Relaxed structures: IrAl3

The amount of Li in IrAl3 was varied, by putting it in place of one Ir atom in cells of 72, 32 and 16 atoms. In each cell the atoms and the lattice relaxed.

Li substituting for Ir in IrAl3 (P63/mmc), 5.56% Li, relaxed in r2SCAN (our DFT code):
{"group": "R3m", "cell": {"a": 12.799, "c": 23.274}, "sites": [["Al", "3a", 0, 0, 0.0782], ["Al", "3a", 0, 0, 0.1942], ["Al", "3a", 0, 0, 0.4148], ["Al", "3a", 0, 0, 0.5286], ["Al", "3a", 0, 0, 0.7503], ["Al", "3a", 0, 0, 0.8661], ["Al", "9b", 0.108, 0.2159, 0.9726], ["Al", "9b", 0.1101, 0.2202, 0.8083], ["Al", "9b", 0.1101, 0.2203, 0.1352], ["Al", "9b", 0.1108, 0.2217, 0.4731], ["Al", "9b", 0.1109, 0.2217, 0.3059], ["Al", "9b", 0.111, 0.2221, 0.6383], ["Al", "9b", 0.2204, 0.4408, 0.0291], ["Al", "9b", 0.2204, 0.1102, 0.6949], ["Al", "9b", 0.2216, 0.4431, 0.9163], ["Al", "9b", 0.222, 0.111, 0.582], ["Al", "9b", 0.2221, 0.4443, 0.5806], ["Al", "9b", 0.2222, 0.1111, 0.0306], ["Al", "18c", 0.0011, 0.332, 0.1954], ["Al", "18c", 0.0033, 0.3354, 0.4158], ["Ir", "3a", 0, 0, 0.3052], ["Ir", "3a", 0, 0, 0.6387], ["Ir", "9b", 0.2207, 0.4414, 0.8074], ["Ir", "9b", 0.2213, 0.4427, 0.4704], ["Ir", "9b", 0.2216, 0.4432, 0.1389], ["Ir", "18c", 0.0014, 0.334, 0.3056], ["Li", "3a", 0, 0, 0.9722]]}

Li substituting for Ir in IrAl3 (P63/mmc), 5.56% Li, relaxed in PBEsol (our DFT code):
{"group": "R3m", "cell": {"a": 12.795, "c": 23.237}, "sites": [["Al", "3a", 0, 0, 0.0779], ["Al", "3a", 0, 0, 0.1946], ["Al", "3a", 0, 0, 0.4147], ["Al", "3a", 0, 0, 0.5292], ["Al", "3a", 0, 0, 0.7499], ["Al", "3a", 0, 0, 0.8658], ["Al", "9b", 0.1084, 0.2168, 0.9728], ["Al", "9b", 0.1102, 0.2205, 0.1352], ["Al", "9b", 0.1104, 0.2208, 0.8076], ["Al", "9b", 0.1108, 0.2216, 0.4737], ["Al", "9b", 0.1109, 0.2217, 0.6374], ["Al", "9b", 0.111, 0.222, 0.3067], ["Al", "9b", 0.2197, 0.1099, 0.6951], ["Al", "9b", 0.2206, 0.4412, 0.0294], ["Al", "9b", 0.2212, 0.4423, 0.6974], ["Al", "9b", 0.2214, 0.4429, 0.5804], ["Al", "9b", 0.222, 0.4439, 0.9162], ["Al", "9b", 0.2221, 0.4442, 0.2483], ["Al", "18c", 0.0011, 0.3316, 0.1957], ["Al", "18c", 0.0036, 0.3347, 0.4155], ["Ir", "3a", 0, 0, 0.3052], ["Ir", "3a", 0, 0, 0.6389], ["Ir", "9b", 0.221, 0.442, 0.8071], ["Ir", "9b", 0.2214, 0.4427, 0.139], ["Ir", "9b", 0.2217, 0.4433, 0.4706], ["Ir", "18c", 0.0008, 0.3339, 0.3056], ["Li", "3a", 0, 0, 0.9719]]}

Li substituting for Ir in IrAl3 (P63/mmc), 5.56% Li, relaxed in HSE06 (our DFT code):
{"group": "R3m", "cell": {"a": 12.776, "c": 23.226}, "sites": [["Al", "3a", 0, 0, 0.0781], ["Al", "3a", 0, 0, 0.1944], ["Al", "3a", 0, 0, 0.4146], ["Al", "3a", 0, 0, 0.5287], ["Al", "3a", 0, 0, 0.7502], ["Al", "3a", 0, 0, 0.8664], ["Al", "9b", 0.108, 0.216, 0.9724], ["Al", "9b", 0.1101, 0.2203, 0.8083], ["Al", "9b", 0.1102, 0.2205, 0.1353], ["Al", "9b", 0.1109, 0.2217, 0.3061], ["Al", "9b", 0.1109, 0.2217, 0.473], ["Al", "9b", 0.1109, 0.2219, 0.6384], ["Al", "9b", 0.2202, 0.4405, 0.0292], ["Al", "9b", 0.2203, 0.1102, 0.695], ["Al", "9b", 0.2216, 0.4432, 0.9162], ["Al", "9b", 0.2217, 0.4434, 0.5803], ["Al", "9b", 0.2219, 0.4439, 0.6975], ["Al", "9b", 0.222, 0.111, 0.5818], ["Al", "18c", 0.0011, 0.3318, 0.1955], ["Al", "18c", 0.0035, 0.3355, 0.4157], ["Ir", "3a", 0, 0, 0.3052], ["Ir", "3a", 0, 0, 0.6386], ["Ir", "9b", 0.2207, 0.4415, 0.8073], ["Ir", "9b", 0.2213, 0.4426, 0.4704], ["Ir", "9b", 0.2217, 0.4434, 0.139], ["Ir", "18c", 0.0015, 0.3342, 0.3056], ["Li", "3a", 0, 0, 0.9723]]}

Li substituting for Ir in IrAl3 (P63/mmc), 5.56% Li, relaxed in HSEsol (our DFT code):
{"group": "R3m", "cell": {"a": 12.721, "c": 23.114}, "sites": [["Al", "3a", 0, 0, 0.0781], ["Al", "3a", 0, 0, 0.1944], ["Al", "3a", 0, 0, 0.4147], ["Al", "3a", 0, 0, 0.5287], ["Al", "3a", 0, 0, 0.7502], ["Al", "3a", 0, 0, 0.8663], ["Al", "9b", 0.108, 0.2161, 0.9724], ["Al", "9b", 0.1102, 0.2203, 0.8083], ["Al", "9b", 0.1103, 0.2205, 0.1351], ["Al", "9b", 0.1109, 0.2217, 0.3061], ["Al", "9b", 0.1109, 0.2217, 0.4731], ["Al", "9b", 0.1109, 0.2218, 0.6383], ["Al", "9b", 0.2203, 0.4405, 0.0292], ["Al", "9b", 0.2203, 0.1102, 0.695], ["Al", "9b", 0.2216, 0.4431, 0.5803], ["Al", "9b", 0.2216, 0.4433, 0.9162], ["Al", "9b", 0.2218, 0.4435, 0.6975], ["Al", "9b", 0.222, 0.111, 0.5819], ["Al", "18c", 0.0012, 0.3317, 0.1955], ["Al", "18c", 0.0035, 0.3354, 0.4157], ["Ir", "3a", 0, 0, 0.3052], ["Ir", "3a", 0, 0, 0.6386], ["Ir", "9b", 0.2208, 0.4416, 0.8073], ["Ir", "9b", 0.2214, 0.4427, 0.4704], ["Ir", "9b", 0.2217, 0.4434, 0.139], ["Ir", "18c", 0.0014, 0.3342, 0.3056], ["Li", "3a", 0, 0, 0.9722]]}

Li substituting for Ir in IrAl3 (P63/mmc), 12.5% Li, relaxed in r2SCAN (our DFT code):
{"group": "P-6m2", "cell": {"a": 8.523, "c": 7.785}, "sites": [["Al", "1c", "1/3", "2/3", 0], ["Al", "1d", "1/3", "2/3", 0.5], ["Al", "2g", 0, 0, 0.3314], ["Al", "2i", "2/3", "1/3", 0.1761], ["Al", "3j", 0.3348, 0.1674, 0], ["Al", "3k", 0.3406, 0.1703, 0.5], ["Al", "6n", 0, 0.5, 0.3269], ["Al", "6n", 0.1668, 0.3337, 0.1694], ["Ir", "1a", 0, 0, 0], ["Ir", "3j", 0.0028, 0.5014, 0], ["Ir", "3k", 0.1672, 0.3343, 0.5], ["Li", "1f", "2/3", "1/3", 0.5]]}

Li substituting for Ir in IrAl3 (P63/mmc), 12.5% Li, relaxed in PBEsol (our DFT code):
{"group": "P-6m2", "cell": {"a": 8.53, "c": 7.759}, "sites": [["Al", "1e", "2/3", "1/3", 0], ["Al", "1f", "2/3", "1/3", 0.5], ["Al", "2g", 0, 0, 0.3234], ["Al", "2h", "1/3", "2/3", 0.1694], ["Al", "3j", 0.1636, 0.3272, 0], ["Al", "3k", 0.1661, 0.3322, 0.5], ["Al", "6n", 0.3344, 0.1672, 0.173], ["Al", "6n", 0.5, 0, 0.3297], ["Ir", "1d", "1/3", "2/3", 0.5], ["Ir", "3j", 0.5002, 0.0005, 0], ["Ir", "3k", 0.3356, 0.1678, 0.5], ["Li", "1a", 0, 0, 0]]}

Li substituting for Ir in IrAl3 (P63/mmc), 12.5% Li, relaxed in HSE06 (our DFT code):
{"group": "P-6m2", "cell": {"a": 8.508, "c": 7.771}, "sites": [["Al", "1c", "1/3", "2/3", 0], ["Al", "1d", "1/3", "2/3", 0.5], ["Al", "2g", 0, 0, 0.1691], ["Al", "2i", "2/3", "1/3", 0.3237], ["Al", "3j", 0.34, 0.17, 0], ["Al", "3k", 0.3347, 0.1673, 0.5], ["Al", "6n", 0.0012, 0.5006, 0.1741], ["Al", "6n", 0.1667, 0.3334, 0.3303], ["Ir", "1b", 0, 0, 0.5], ["Ir", "3j", 0.1674, 0.3347, 0], ["Ir", "3k", 0.0027, 0.5013, 0.5], ["Li", "1e", "2/3", "1/3", 0]]}

Li substituting for Ir in IrAl3 (P63/mmc), 12.5% Li, relaxed in HSEsol (our DFT code):
{"group": "P-6m2", "cell": {"a": 8.472, "c": 7.732}, "sites": [["Al", "1c", "1/3", "2/3", 0], ["Al", "1d", "1/3", "2/3", 0.5], ["Al", "2g", 0, 0, 0.3309], ["Al", "2i", "2/3", "1/3", 0.1761], ["Al", "3j", 0.3347, 0.1673, 0], ["Al", "3k", 0.3401, 0.17, 0.5], ["Al", "6n", 0.0016, 0.5008, 0.326], ["Al", "6n", 0.1667, 0.3333, 0.1697], ["Ir", "1a", 0, 0, 0], ["Ir", "3j", 0.0025, 0.5013, 0], ["Ir", "3k", 0.1674, 0.3347, 0.5], ["Li", "1f", "2/3", "1/3", 0.5]]}

Li substituting for Ir in IrAl3 (P63/mmc), 25% Li, relaxed in r2SCAN (our DFT code):
16
Lattice="4.2848 0 0 -2.1424 3.7107 0 0 0 15.5492" pbc="T T T"
Al 2.142 1.237 0.591
Al 0 0 1.944
Li 0 2.474 1.944
Al 2.142 1.237 3.296
Al 0 2.474 4.497
Al 0 0 5.769
Ir 2.142 1.237 5.878
Al 0 2.474 7.146
Al 2.142 1.237 8.403
Al 0 0 9.718
Ir 0 2.474 9.718
Al 2.142 1.237 11.033
Al 0 2.474 12.29
Ir 2.142 1.237 13.559
Al 0 0 13.668
Al 0 2.474 14.94

Li substituting for Ir in IrAl3 (P63/mmc), 25% Li, relaxed in PBEsol (our DFT code):
16
Lattice="4.283 0 0 -2.1415 3.7092 0 0 0 15.5438" pbc="T T T"
Al 2.142 1.236 0.585
Al 0 0 1.943
Li 0 2.473 1.943
Al 2.142 1.236 3.301
Al 0 2.473 4.491
Al 0 0 5.783
Ir 2.142 1.236 5.875
Al 0 2.473 7.153
Al 2.142 1.236 8.396
Al 0 0 9.715
Ir 0 2.473 9.715
Al 2.142 1.236 11.033
Al 0 2.473 12.277
Al 0 0 13.646
Ir 2.142 1.236 13.555
Al 0 2.473 14.939

Li substituting for Ir in IrAl3 (P63/mmc), 25% Li, relaxed in LDA (Quantum ESPRESSO):
16
Lattice="4.2467 0 0 -2.1233 3.6777 0 0 0 15.4017" pbc="T T T"
Al 2.123 1.226 0.587
Al 0 0 1.925
Li 0 2.452 1.925
Al 2.123 1.226 3.264
Al 0 2.452 4.443
Al 0 0 5.727
Ir 2.123 1.226 5.816
Al 0 2.452 7.084
Al 2.123 1.226 8.319
Al 0 0 9.626
Ir 0 2.452 9.626
Al 2.123 1.226 10.933
Al 0 2.452 12.168
Ir 2.123 1.226 13.436
Al 0 0 13.525
Al 0 2.452 14.809

Li substituting for Ir in IrAl3 (P63/mmc), 25% Li, relaxed in MS2 (GPAW):
16
Lattice="4.2906 0 0 -2.1453 3.7158 0 0 0 15.57" pbc="T T T"
Al 2.145 1.239 0.592
Al 0 0 1.946
Li 0 2.477 1.946
Al 2.145 1.239 3.301
Al 0 2.477 4.505
Al 0 0 5.798
Ir 2.145 1.239 5.883
Al 0 2.477 7.169
Al 2.145 1.239 8.41
Al 0 0 9.731
Ir 0 2.477 9.731
Al 2.145 1.239 11.053
Al 0 2.477 12.293
Ir 2.145 1.239 13.579
Al 0 0 13.664
Al 0 2.477 14.957

Li substituting for Ir in IrAl3 (P63/mmc), 25% Li, relaxed in HSE06 (our DFT code):
16
Lattice="4.2818 0 0 -2.1409 3.7081 0 0 0 15.5105" pbc="T T T"
Al 2.141 1.236 0.585
Al 0 0 1.939
Li 0 2.472 1.939
Al 2.141 1.236 3.293
Al 0 2.472 4.486
Al 0 0 5.756
Ir 2.141 1.236 5.861
Al 0 2.472 7.134
Al 2.141 1.236 8.378
Al 0 0 9.694
Ir 0 2.472 9.694
Al 2.141 1.236 11.01
Al 0 2.472 12.254
Ir 2.141 1.236 13.527
Al 0 0 13.632
Al 0 2.472 14.902

Li substituting for Ir in IrAl3 (P63/mmc), 25% Li, relaxed in HSEsol (our DFT code):
16
Lattice="4.2632 0 0 -2.1316 3.6921 0 0 0 15.4293" pbc="T T T"
Al 2.132 1.231 0.582
Al 0 0 1.929
Li 0 2.461 1.929
Al 2.132 1.231 3.275
Al 0 2.461 4.462
Al 0 0 5.722
Ir 2.132 1.231 5.828
Al 0 2.461 7.096
Al 2.132 1.231 8.334
Al 0 0 9.643
Ir 0 2.461 9.643
Al 2.132 1.231 10.953
Al 0 2.461 12.191
Ir 2.132 1.231 13.459
Al 0 0 13.565
Al 0 2.461 14.825
